Relaxed structures: ZrWO2

Hydrostatic pressure was applied to ZrWO2. The atoms and the lattice relaxed at each pressure.

ZrWO2 (P-6), at 2 GPa, relaxed in PBE (VASP):
{"group": "P-6", "cell": {"a": 4.933, "c": 6.829}, "sites": [["O", "6l", 0.0089, 0.4326, 0.2497], ["W", "1c", "1/3", "2/3", 0], ["W", "1d", "1/3", "2/3", 0.5], ["W", "1f", "2/3", "1/3", 0.5], ["Zr", "1e", "2/3", "1/3", 0], ["Zr", "2g", 0, 0, 0.2598]]}

ZrWO2 (P-6), at 4 GPa, relaxed in PBE (VASP):
{"group": "P-6", "cell": {"a": 4.918, "c": 6.812}, "sites": [["O", "6l", 0.0086, 0.4337, 0.25], ["W", "1c", "1/3", "2/3", 0], ["W", "1d", "1/3", "2/3", 0.5], ["W", "1f", "2/3", "1/3", 0.5], ["Zr", "1e", "2/3", "1/3", 0], ["Zr", "2g", 0, 0, 0.2596]]}

ZrWO2 (P-6), at 8 GPa, relaxed in PBE (VASP):
{"group": "P-6", "cell": {"a": 4.888, "c": 6.779}, "sites": [["O", "6l", 0.0082, 0.4355, 0.2505], ["W", "1c", "1/3", "2/3", 0], ["W", "1d", "1/3", "2/3", 0.5], ["W", "1f", "2/3", "1/3", 0.5], ["Zr", "1e", "2/3", "1/3", 0], ["Zr", "2g", 0, 0, 0.2591]]}
